Relaxed structures: SiGe

Shear strain was applied to SiGe between [0001] and [11-20]. The strain is the decrease of the right angle between them, in hundredths of a radian. Only the atoms relaxed in the strained cells.

SiGe (P-6m2), relaxed in HSE06 (our DFT code):
{"group": "P-6m2", "cell": {"a": 3.918, "c": 12.859}, "sites": [["Ge", "2g", 0, 0, 0.3449], ["Ge", "2h", "1/3", "2/3", 0.0963], ["Si", "2g", 0, 0, 0.1584], ["Si", "2i", "2/3", "1/3", 0.408]]}

SiGe (P-6m2), relaxed in LDA (our DFT code):
{"group": "P-6m2", "cell": {"a": 3.88, "c": 12.734}, "sites": [["Ge", "2g", 0, 0, 0.3447], ["Ge", "2h", "1/3", "2/3", 0.0961], ["Si", "2g", 0, 0, 0.1582], ["Si", "2i", "2/3", "1/3", 0.4077]]}

SiGe (P-6m2), relaxed in SCAN+rVV10 (VASP):
{"group": "P-6m2", "cell": {"a": 3.893, "c": 12.788}, "sites": [["Ge", "2g", 0, 0, 0.3442], ["Ge", "2h", "1/3", "2/3", 0.096], ["Si", "2g", 0, 0, 0.1577], ["Si", "2i", "2/3", "1/3", 0.4076]]}

SiGe (P-6m2), +1.2% shear strain between [0001] and [11-20], relaxed in HSE06 (our DFT code):
{"group": "C2", "cell": {"a": 3.918, "b": 6.786, "c": 12.86, "beta": 90.69}, "sites": [["Ge", "4c", 0.0007, 0, 0.6551], ["Ge", "4c", 0.0014, 0.3333, 0.9037], ["Si", "4c", 0, 0, 0.8416], ["Si", "4c", 0.0007, 0.6667, 0.408]]}

SiGe (P-6m2), +1.2% shear strain between [0001] and [11-20], relaxed in PBEsol (GPAW):
{"group": "C2", "cell": {"a": 3.922, "b": 6.793, "c": 12.866, "beta": 90.69}, "sites": [["Ge", "4c", 0.0007, 0, 0.6551], ["Ge", "4c", 0.0015, 0.3333, 0.9038], ["Si", "4c", 0.0001, 0, 0.8417], ["Si", "4c", 0.0008, 0.6667, 0.408]]}

SiGe (P-6m2), +1.2% shear strain between [0001] and [11-20], relaxed in r2SCAN (our DFT code):
{"group": "C2", "cell": {"a": 3.914, "b": 6.778, "c": 12.852, "beta": 90.69}, "sites": [["Ge", "4c", 0.0007, 0, 0.6553], ["Ge", "4c", 0.0014, 0.3333, 0.9038], ["Si", "4c", 0.0001, 0, 0.8417], ["Si", "4c", 0.0007, 0.6667, 0.4078]]}

SiGe (P-6m2), +1.2% shear strain between [0001] and [11-20], relaxed in LDA (our DFT code):
{"group": "C2", "cell": {"a": 3.88, "b": 6.72, "c": 12.734, "beta": 90.69}, "sites": [["Ge", "4c", 0.0007, 0, 0.6553], ["Ge", "4c", 0.0016, 0.3333, 0.9039], ["Si", "4c", 0.0002, 0, 0.8418], ["Si", "4c", 0.0009, 0.6667, 0.4077]]}

SiGe (P-6m2), +1.2% shear strain between [0001] and [11-20], relaxed in SCAN+rVV10 (VASP):
{"group": "C2", "cell": {"a": 3.893, "b": 6.743, "c": 12.789, "beta": 90.69}, "sites": [["Ge", "4c", 0.0006, 0.9986, 0.6556], ["Ge", "4c", 0.007, 0.335, 0.9038], ["Si", "4c", 0.0009, 0.6652, 0.4077], ["Si", "4c", 0.0052, 0.0012, 0.8421]]}

SiGe (P-6m2), +2.4% shear strain between [0001] and [11-20], relaxed in HSE06 (our DFT code):
{"group": "C2", "cell": {"a": 3.918, "b": 6.786, "c": 12.86, "beta": 91.38}, "sites": [["Ge", "4c", 0.0014, 0.0001, 0.6551], ["Ge", "4c", 0.0027, 0.3332, 0.9038], ["Si", "4c", 0.0001, 0.9999, 0.8416], ["Si", "4c", 0.0014, 0.6668, 0.408]]}

SiGe (P-6m2), +2.4% shear strain between [0001] and [11-20], relaxed in PBEsol (GPAW):
{"group": "C2", "cell": {"a": 3.922, "b": 6.793, "c": 12.867, "beta": 91.38}, "sites": [["Ge", "4c", 0.0013, 0.0002, 0.6551], ["Ge", "4c", 0.003, 0.3331, 0.9038], ["Si", "4c", 0.0002, 0.9998, 0.8417], ["Si", "4c", 0.0017, 0.6669, 0.408]]}

SiGe (P-6m2), +2.4% shear strain between [0001] and [11-20], relaxed in r2SCAN (our DFT code):
{"group": "C2", "cell": {"a": 3.914, "b": 6.778, "c": 12.853, "beta": 91.38}, "sites": [["Ge", "4c", 0.0014, 0.0001, 0.6553], ["Ge", "4c", 0.0028, 0.3332, 0.9038], ["Si", "4c", 0.0002, 0.9999, 0.8417], ["Si", "4c", 0.0014, 0.6668, 0.4079]]}

SiGe (P-6m2), +2.4% shear strain between [0001] and [11-20], relaxed in LDA (our DFT code):
{"group": "C2", "cell": {"a": 3.88, "b": 6.72, "c": 12.735, "beta": 91.38}, "sites": [["Ge", "4c", 0.0013, 0.0002, 0.6553], ["Ge", "4c", 0.0031, 0.3331, 0.9039], ["Si", "4c", 0.0003, 0.9998, 0.8418], ["Si", "4c", 0.0017, 0.6669, 0.4077]]}

SiGe (P-6m2), +2.4% shear strain between [0001] and [11-20], relaxed in SCAN+rVV10 (VASP):
{"group": "C2", "cell": {"a": 3.893, "b": 6.743, "c": 12.79, "beta": 91.38}, "sites": [["Ge", "4c", 0.0002, 0.999, 0.6555], ["Ge", "4c", 0.0074, 0.3345, 0.9039], ["Si", "4c", 0.0026, 0.6656, 0.4077], ["Si", "4c", 0.0043, 0.0008, 0.8421]]}

SiGe (P-6m2), +3.6% shear strain between [0001] and [11-20], relaxed in HSE06 (our DFT code):
{"group": "C2", "cell": {"a": 3.919, "b": 6.786, "c": 12.861, "beta": 92.06}, "sites": [["Ge", "4c", 0.0021, 0.0003, 0.6551], ["Ge", "4c", 0.0041, 0.3329, 0.9038], ["Si", "4c", 0.0001, 0.9997, 0.8416], ["Si", "4c", 0.0021, 0.667, 0.408]]}

SiGe (P-6m2), +3.6% shear strain between [0001] and [11-20], relaxed in PBEsol (GPAW):
{"group": "C2", "cell": {"a": 3.922, "b": 6.793, "c": 12.868, "beta": 92.06}, "sites": [["Ge", "4c", 0.002, 0.0003, 0.6551], ["Ge", "4c", 0.0045, 0.3329, 0.9038], ["Si", "4c", 0.0003, 0.9997, 0.8417], ["Si", "4c", 0.0025, 0.6671, 0.4081]]}

SiGe (P-6m2), +3.6% shear strain between [0001] and [11-20], relaxed in r2SCAN (our DFT code):
{"group": "C2", "cell": {"a": 3.914, "b": 6.778, "c": 12.854, "beta": 92.06}, "sites": [["Ge", "4c", 0.0021, 0.0003, 0.6553], ["Ge", "4c", 0.0042, 0.3329, 0.9038], ["Si", "4c", 0.0003, 0.9997, 0.8417], ["Si", "4c", 0.0021, 0.6671, 0.4079]]}

SiGe (P-6m2), +3.6% shear strain between [0001] and [11-20], relaxed in LDA (our DFT code):
{"group": "C2", "cell": {"a": 3.88, "b": 6.72, "c": 12.736, "beta": 92.06}, "sites": [["Ge", "4c", 0.002, 0.0004, 0.6553], ["Ge", "4c", 0.0047, 0.3329, 0.9039], ["Si", "4c", 0.0005, 0.9997, 0.8418], ["Si", "4c", 0.0026, 0.6671, 0.4077]]}

SiGe (P-6m2), +3.6% shear strain between [0001] and [11-20], relaxed in SCAN+rVV10 (VASP):
{"group": "C2", "cell": {"a": 3.894, "b": 6.743, "c": 12.791, "beta": 92.06}, "sites": [["Ge", "4c", 0.0019, 0, 0.6554], ["Ge", "4c", 0.0065, 0.3333, 0.9039], ["Si", "4c", 0.0023, 0, 0.842], ["Si", "4c", 0.0023, 0.6667, 0.4078]]}
